Relaxed structures: Sr4CdHgAs4

Biaxial strain was applied to Sr4CdHgAs4 in the (001) plane. Positive strain is tensile. Indices refer to the conventional cell of the ordered crystal (Cm). The atoms and the rest of the lattice relaxed, so that the only stress is the imposed one.

Sr4CdHgAs4 (Cm), relaxed in vdW-DF2 (VASP):
{"group": "Cm", "cell": {"a": 17.624, "b": 4.589, "c": 7.851, "beta": 90.08}, "sites": [["As", "2a", 0.0641, 0.5, 0.7201], ["As", "2a", 0.1803, 0, 0.2426], ["As", "2a", 0.3217, 0.5, 0.7423], ["As", "2a", 0.4324, 0, 0.2111], ["Cd", "2a", 0.4024, 0, 0.8432], ["Hg", "2a", 0.0975, 0.5, 0.348], ["Sr", "2a", 0.0353, 0, 0.0099], ["Sr", "2a", 0.2015, 0, 0.6514], ["Sr", "2a", 0.2987, 0.5, 0.1506], ["Sr", "2a", 0.4661, 0.5, 0.5047]]}

Sr4CdHgAs4 (Cm), relaxed in LDA (SIESTA):
{"group": "Cm", "cell": {"a": 16.531, "b": 4.394, "c": 7.457, "beta": 90.02}, "sites": [["As", "2a", 0.0647, 0.5, 0.7123], ["As", "2a", 0.1771, 0, 0.2497], ["As", "2a", 0.3238, 0.5, 0.7495], ["As", "2a", 0.4344, 0, 0.2091], ["Cd", "2a", 0.4047, 0, 0.8427], ["Hg", "2a", 0.0947, 0.5, 0.3442], ["Sr", "2a", 0.0343, 0, 0.0035], ["Sr", "2a", 0.2032, 0, 0.6554], ["Sr", "2a", 0.2963, 0.5, 0.1563], ["Sr", "2a", 0.4668, 0.5, 0.5013]]}

Sr4CdHgAs4 (Cm), -1% biaxial strain in the (001) plane, relaxed in HSE06 (our DFT code):
{"group": "Cm", "cell": {"a": 16.792, "b": 4.418, "c": 7.741, "beta": 90.07}, "sites": [["As", "2a", 0.0641, 0.5, 0.205], ["As", "2a", 0.1758, 0, 0.7547], ["As", "2a", 0.3237, 0.5, 0.2551], ["As", "2a", 0.4373, 0, 0.7089], ["Cd", "2a", 0.0953, 0.5, 0.8439], ["Hg", "2a", 0.4046, 0, 0.346], ["Sr", "2a", 0.0351, 0, 0.5006], ["Sr", "2a", 0.203, 0, 0.153], ["Sr", "2a", 0.2974, 0.5, 0.6527], ["Sr", "2a", 0.4636, 0.5, 0.0042]]}

Sr4CdHgAs4 (Cm), -1% biaxial strain in the (001) plane, relaxed in PBEsol (our DFT code):
{"group": "Cm", "cell": {"a": 16.563, "b": 4.381, "c": 7.624, "beta": 90.02}, "sites": [["As", "2a", 0.0637, 0.5, 0.2891], ["As", "2a", 0.1773, 0, 0.7466], ["As", "2a", 0.3237, 0.5, 0.247], ["As", "2a", 0.4347, 0, 0.7937], ["Cd", "2a", 0.4048, 0, 0.1562], ["Hg", "2a", 0.0951, 0.5, 0.6544], ["Sr", "2a", 0.0358, 0, 0.9957], ["Sr", "2a", 0.203, 0, 0.347], ["Sr", "2a", 0.2965, 0.5, 0.847], ["Sr", "2a", 0.4655, 0.5, 0.4992]]}

Sr4CdHgAs4 (Cm), -1% biaxial strain in the (001) plane, relaxed in r2SCAN (our DFT code):
{"group": "Cm", "cell": {"a": 16.806, "b": 4.418, "c": 7.724, "beta": 90.03}, "sites": [["As", "2a", 0.0629, 0.5, 0.2893], ["As", "2a", 0.1766, 0, 0.7462], ["As", "2a", 0.3243, 0.5, 0.2468], ["As", "2a", 0.435, 0, 0.7947], ["Cd", "2a", 0.4047, 0, 0.1562], ["Hg", "2a", 0.0955, 0.5, 0.6538], ["Sr", "2a", 0.0359, 0, 0.9953], ["Sr", "2a", 0.2027, 0, 0.347], ["Sr", "2a", 0.2969, 0.5, 0.847], ["Sr", "2a", 0.4655, 0.5, 0.4996]]}

Sr4CdHgAs4 (Cm), -0.5% biaxial strain in the (001) plane, relaxed in HSE06 (our DFT code):
{"group": "Cm", "cell": {"a": 16.877, "b": 4.44, "c": 7.702, "beta": 90.08}, "sites": [["As", "2a", 0.0642, 0.5, 0.2053], ["As", "2a", 0.1755, 0, 0.7533], ["As", "2a", 0.3242, 0.5, 0.2536], ["As", "2a", 0.4374, 0, 0.7092], ["Cd", "2a", 0.0956, 0.5, 0.8436], ["Hg", "2a", 0.4042, 0, 0.346], ["Sr", "2a", 0.0342, 0, 0.5003], ["Sr", "2a", 0.203, 0, 0.1546], ["Sr", "2a", 0.2974, 0.5, 0.6541], ["Sr", "2a", 0.4645, 0.5, 0.004]]}

Sr4CdHgAs4 (Cm), -0.5% biaxial strain in the (001) plane, relaxed in PBEsol (our DFT code):
{"group": "Cm", "cell": {"a": 16.647, "b": 4.403, "c": 7.583, "beta": 90.03}, "sites": [["As", "2a", 0.0654, 0.5, 0.2068], ["As", "2a", 0.176, 0, 0.7516], ["As", "2a", 0.3231, 0.5, 0.2517], ["As", "2a", 0.4364, 0, 0.7113], ["Cd", "2a", 0.0955, 0.5, 0.8432], ["Hg", "2a", 0.4045, 0, 0.3453], ["Sr", "2a", 0.0336, 0, 0.5006], ["Sr", "2a", 0.2035, 0, 0.1548], ["Sr", "2a", 0.2969, 0.5, 0.6545], ["Sr", "2a", 0.4651, 0.5, 0.0042]]}

Sr4CdHgAs4 (Cm), -0.5% biaxial strain in the (001) plane, relaxed in r2SCAN (our DFT code):
{"group": "Cm", "cell": {"a": 16.891, "b": 4.441, "c": 7.684, "beta": 90.05}, "sites": [["As", "2a", 0.0651, 0.5, 0.2056], ["As", "2a", 0.1754, 0, 0.7518], ["As", "2a", 0.3238, 0.5, 0.2522], ["As", "2a", 0.4371, 0, 0.711], ["Cd", "2a", 0.0956, 0.5, 0.8434], ["Hg", "2a", 0.4041, 0, 0.3462], ["Sr", "2a", 0.0336, 0, 0.5001], ["Sr", "2a", 0.2031, 0, 0.1546], ["Sr", "2a", 0.2973, 0.5, 0.6544], ["Sr", "2a", 0.4649, 0.5, 0.0046]]}

Sr4CdHgAs4 (Cm), +0.5% biaxial strain in the (001) plane, relaxed in HSE06 (our DFT code):
{"group": "Cm", "cell": {"a": 17.046, "b": 4.485, "c": 7.626, "beta": 90.11}, "sites": [["As", "2a", 0.0642, 0.5, 0.2058], ["As", "2a", 0.1748, 0, 0.7505], ["As", "2a", 0.3249, 0.5, 0.2505], ["As", "2a", 0.4374, 0, 0.7099], ["Cd", "2a", 0.0963, 0.5, 0.8428], ["Hg", "2a", 0.4033, 0, 0.3461], ["Sr", "2a", 0.0327, 0, 0.4998], ["Sr", "2a", 0.2029, 0, 0.1578], ["Sr", "2a", 0.2973, 0.5, 0.657], ["Sr", "2a", 0.4661, 0.5, 0.0038]]}

Sr4CdHgAs4 (Cm), +0.5% biaxial strain in the (001) plane, relaxed in PBEsol (our DFT code):
{"group": "Cm", "cell": {"a": 16.814, "b": 4.447, "c": 7.502, "beta": 90.06}, "sites": [["As", "2a", 0.0636, 0.5, 0.2878], ["As", "2a", 0.1761, 0, 0.7517], ["As", "2a", 0.3247, 0.5, 0.2514], ["As", "2a", 0.4346, 0, 0.7923], ["Cd", "2a", 0.4039, 0, 0.1579], ["Hg", "2a", 0.0962, 0.5, 0.6554], ["Sr", "2a", 0.0332, 0, 0.996], ["Sr", "2a", 0.2031, 0, 0.3422], ["Sr", "2a", 0.2966, 0.5, 0.8415], ["Sr", "2a", 0.4681, 0.5, 0.4997]]}

Sr4CdHgAs4 (Cm), +0.5% biaxial strain in the (001) plane, relaxed in r2SCAN (our DFT code):
{"group": "Cm", "cell": {"a": 17.061, "b": 4.485, "c": 7.606, "beta": 90.08}, "sites": [["As", "2a", 0.0651, 0.5, 0.2061], ["As", "2a", 0.1748, 0, 0.7489], ["As", "2a", 0.3244, 0.5, 0.2489], ["As", "2a", 0.4372, 0, 0.7116], ["Cd", "2a", 0.0963, 0.5, 0.8426], ["Hg", "2a", 0.4032, 0, 0.3463], ["Sr", "2a", 0.0321, 0, 0.4996], ["Sr", "2a", 0.203, 0, 0.1581], ["Sr", "2a", 0.2972, 0.5, 0.6575], ["Sr", "2a", 0.4665, 0.5, 0.0043]]}

Sr4CdHgAs4 (Cm), +1% biaxial strain in the (001) plane, relaxed in HSE06 (our DFT code):
{"group": "Cm", "cell": {"a": 17.131, "b": 4.507, "c": 7.588, "beta": 90.12}, "sites": [["As", "2a", 0.0643, 0.5, 0.206], ["As", "2a", 0.1745, 0, 0.749], ["As", "2a", 0.3252, 0.5, 0.2489], ["As", "2a", 0.4375, 0, 0.7102], ["Cd", "2a", 0.0966, 0.5, 0.8424], ["Hg", "2a", 0.4029, 0, 0.3462], ["Sr", "2a", 0.032, 0, 0.4995], ["Sr", "2a", 0.2028, 0, 0.1595], ["Sr", "2a", 0.2973, 0.5, 0.6585], ["Sr", "2a", 0.4668, 0.5, 0.0036]]}

Sr4CdHgAs4 (Cm), +1% biaxial strain in the (001) plane, relaxed in PBEsol (our DFT code):
{"group": "Cm", "cell": {"a": 16.898, "b": 4.47, "c": 7.461, "beta": 90.07}, "sites": [["As", "2a", 0.0654, 0.5, 0.2081], ["As", "2a", 0.175, 0, 0.7471], ["As", "2a", 0.3242, 0.5, 0.2466], ["As", "2a", 0.4365, 0, 0.7126], ["Cd", "2a", 0.0964, 0.5, 0.8415], ["Hg", "2a", 0.4034, 0, 0.3443], ["Sr", "2a", 0.0311, 0, 0.5001], ["Sr", "2a", 0.2033, 0, 0.1604], ["Sr", "2a", 0.297, 0.5, 0.6595], ["Sr", "2a", 0.4677, 0.5, 0.0039]]}

Sr4CdHgAs4 (Cm), +1% biaxial strain in the (001) plane, relaxed in r2SCAN (our DFT code):
{"group": "Cm", "cell": {"a": 17.146, "b": 4.508, "c": 7.567, "beta": 90.1}, "sites": [["As", "2a", 0.0627, 0.5, 0.2881], ["As", "2a", 0.1753, 0, 0.7528], ["As", "2a", 0.3255, 0.5, 0.2526], ["As", "2a", 0.4348, 0, 0.7937], ["Cd", "2a", 0.4033, 0, 0.1578], ["Hg", "2a", 0.0973, 0.5, 0.6536], ["Sr", "2a", 0.0327, 0, 0.9958], ["Sr", "2a", 0.2028, 0, 0.341], ["Sr", "2a", 0.2971, 0.5, 0.8402], ["Sr", "2a", 0.4686, 0.5, 0.5007]]}

Sr4CdHgAs4 (Cm), +1% biaxial strain in the (001) plane, relaxed in vdW-DF2 (VASP):
{"group": "Cm", "cell": {"a": 17.798, "b": 4.635, "c": 7.768, "beta": 90.04}, "sites": [["As", "2a", 0.0638, 0.5, 0.7205], ["As", "2a", 0.1799, 0, 0.2386], ["As", "2a", 0.322, 0.5, 0.7391], ["As", "2a", 0.4324, 0, 0.2115], ["Cd", "2a", 0.4014, 0, 0.8431], ["Hg", "2a", 0.0988, 0.5, 0.3487], ["Sr", "2a", 0.0341, 0, 0.0098], ["Sr", "2a", 0.2017, 0, 0.6542], ["Sr", "2a", 0.2988, 0.5, 0.1541], ["Sr", "2a", 0.4671, 0.5, 0.5044]]}

Sr4CdHgAs4 (Cm), +1% biaxial strain in the (001) plane, relaxed in LDA (SIESTA):
{"group": "Cm", "cell": {"a": 16.7, "b": 4.438, "c": 7.369, "beta": 90.01}, "sites": [["As", "2a", 0.0646, 0.5, 0.7134], ["As", "2a", 0.1764, 0, 0.2462], ["As", "2a", 0.3244, 0.5, 0.7462], ["As", "2a", 0.4345, 0, 0.2102], ["Cd", "2a", 0.4041, 0, 0.8411], ["Hg", "2a", 0.0953, 0.5, 0.3427], ["Sr", "2a", 0.0325, 0, 0.0033], ["Sr", "2a", 0.2031, 0, 0.6594], ["Sr", "2a", 0.2964, 0.5, 0.1606], ["Sr", "2a", 0.4687, 0.5, 0.501]]}

Sr4CdHgAs4 (Cm), +1% biaxial strain in the (001) plane, other dimensions held, relaxed in HSE06 (our DFT code):
{"group": "Cm", "cell": {"a": 17.131, "b": 4.507, "c": 7.664, "beta": 90.09}, "sites": [["As", "2a", 0.0641, 0.5, 0.2052], ["As", "2a", 0.1744, 0, 0.751], ["As", "2a", 0.3254, 0.5, 0.2512], ["As", "2a", 0.4377, 0, 0.7095], ["Cd", "2a", 0.0962, 0.5, 0.843], ["Hg", "2a", 0.4034, 0, 0.3466], ["Sr", "2a", 0.0326, 0, 0.4999], ["Sr", "2a", 0.2029, 0, 0.1571], ["Sr", "2a", 0.2973, 0.5, 0.6565], ["Sr", "2a", 0.4662, 0.5, 0.004]]}

Sr4CdHgAs4 (Cm), +1% biaxial strain in the (001) plane, other dimensions held, relaxed in PBEsol (our DFT code):
{"group": "Cm", "cell": {"a": 16.898, "b": 4.47, "c": 7.543, "beta": 90.05}, "sites": [["As", "2a", 0.0652, 0.5, 0.207], ["As", "2a", 0.1748, 0, 0.7493], ["As", "2a", 0.3243, 0.5, 0.2492], ["As", "2a", 0.4367, 0, 0.7117], ["Cd", "2a", 0.0959, 0.5, 0.8423], ["Hg", "2a", 0.404, 0, 0.345], ["Sr", "2a", 0.0319, 0, 0.5003], ["Sr", "2a", 0.2035, 0, 0.1578], ["Sr", "2a", 0.2968, 0.5, 0.6573], ["Sr", "2a", 0.4669, 0.5, 0.0041]]}

Sr4CdHgAs4 (Cm), +1% biaxial strain in the (001) plane, other dimensions held, relaxed in r2SCAN (our DFT code):
{"group": "Cm", "cell": {"a": 17.146, "b": 4.508, "c": 7.645, "beta": 90.07}, "sites": [["As", "2a", 0.065, 0.5, 0.2055], ["As", "2a", 0.1744, 0, 0.7495], ["As", "2a", 0.3249, 0.5, 0.2497], ["As", "2a", 0.4374, 0, 0.7113], ["Cd", "2a", 0.0962, 0.5, 0.8428], ["Hg", "2a", 0.4033, 0, 0.3468], ["Sr", "2a", 0.032, 0, 0.4997], ["Sr", "2a", 0.2031, 0, 0.1573], ["Sr", "2a", 0.2971, 0.5, 0.6569], ["Sr", "2a", 0.4666, 0.5, 0.0045]]}
